TiNbMoRu4Ag (P4mm)

This crystal was derived from Nb2MoRu4Ag (P4/mmm; itself made from NbRu3 by substitution) by making a 2 + 2 superlattice of Nb and Ti (001) planes.

Method
The geometry is from r2SCAN (VASP, 450 eV cutoff) under symmetry constraints. Single-point runs followed with BLYP (VASP). Values from PBEsol (GPAW) and the machine-learned potential PET-MAD-S 1.6 follow a separate relaxation.

Computing times, on virtual CPUs of a shared Intel Xeon server
Method | k-points | One run
r2SCAN (VASP) | 7×7×2 | not given
r2SCAN (GPAW) | 7×7×2 | 21 min on 8 CPUs
PBEsol (GPAW) | 7×7×2 | 4.3 min on 8 CPUs
BLYP (VASP) | 7×7×2 | not given
rSCAN (VASP) | 7×7×2 | not given
MS-PBEl (VASP) | 7×7×2 | not given
PET-MAD-S 1.6 | n/a | under 1 s on 1 CPU
One run is the wall time to compute the 16-atom cell from scratch, at fixed geometry with those k-points, plus any analysis of its bands, orbitals and charges, which differs between methods.

The density of states is a broadened average over interpolated bands, and can be 20% or more from the value at the Fermi level itself.

Structure
The crystal is tetragonal, P4mm (No. 99), with a = 4.373 Å, c = 12.631 Å. Its sites are Ti 1a (0, 0, 0.0028), 1a (0, 0, 0.2465); Nb 1a (0, 0, 0.4965), 1a (0, 0, 0.7531); Mo 1b (1/2, 1/2, 0.2464), 1b (1/2, 1/2, 0.7527); Ru 2c (0, 1/2, 0.1332), 2c (0, 1/2, 0.6319), 2c (0, 1/2, 0.3658), 2c (0, 1/2, 0.8700); Ag 1b (1/2, 1/2, 0.0019), 1b (1/2, 1/2, 0.4984).

Properties
Property | r2SCAN | PBEsol | PET-MAD-S 1.6 | BLYP
Formation energy (eV/atom) | −0.148 | −0.094 | −0.169 | n/a
Volume per atom (Å³) | 15.09 | 14.77 | 14.99 | n/a
Bulk modulus (GPa) | n/a | n/a | 198 | n/a
Density of states within 0.4 eV of E_F (states/eV per atom) | 0.48 | 0.58 | n/a | 0.64

It has no band gap in r2SCAN, and the states at the Fermi level are mainly Ru d and Mo d.

Stability
At 0 K, PET-MAD-S 1.6 finds no imaginary vibration in a supercell of 64 atoms.